Crystal record: Ba3SrBi2 (Immm)

The starting structure is that of Ba2Bi (I4/mmm), with 1/4 of the Ba replaced by Sr in one ordered arrangement.

Method
Structure relaxed by PBE in the program Quantum ESPRESSO. Relaxed separately: the machine-learned potential PET-OMAD-S.

Computing times, on virtual CPUs of a shared server
Method | k-points | One run
PBE (Quantum ESPRESSO) | 7×7×7 | 3 min on 8 CPUs
PET-OMAD-S | n/a | under 1 s on 1 CPU
One run is the wall time to compute the 6-atom cell from scratch, at fixed geometry with those k-points, plus any analysis of its bands, orbitals and charges, which differs between methods.

The density of states is a broadened average over interpolated bands, and can be 20% or more from the value at the Fermi level itself.

Structure
The crystal is orthorhombic, Immm (No. 71), with a = 5.303 Å, b = 5.342 Å, c = 18.957 Å. Its sites are Sr 2b (1/2, 0, 0); Ba 4i (0, 0, 0.3221), 2d (0, 1/2, 0); Bi 4i (0, 0, 0.1328).

Stability
At 0 K, PBE in the program GPAW finds no imaginary vibration at the zone centre.

Properties
Formation energy (eV/atom): PBE gives −0.798, PET-OMAD-S gives −0.802
Volume per atom (Å³): PBE gives 44.76, PET-OMAD-S gives 42.24
Bulk modulus (GPa): PET-OMAD-S gives 23
Density of states at E_F (states/eV per atom): PBE gives 0.48
Shear modulus (GPa): PET-OMAD-S gives 14
Highest phonon at Γ (cm⁻¹): PET-OMAD-S gives 112

It has no band gap in PBE.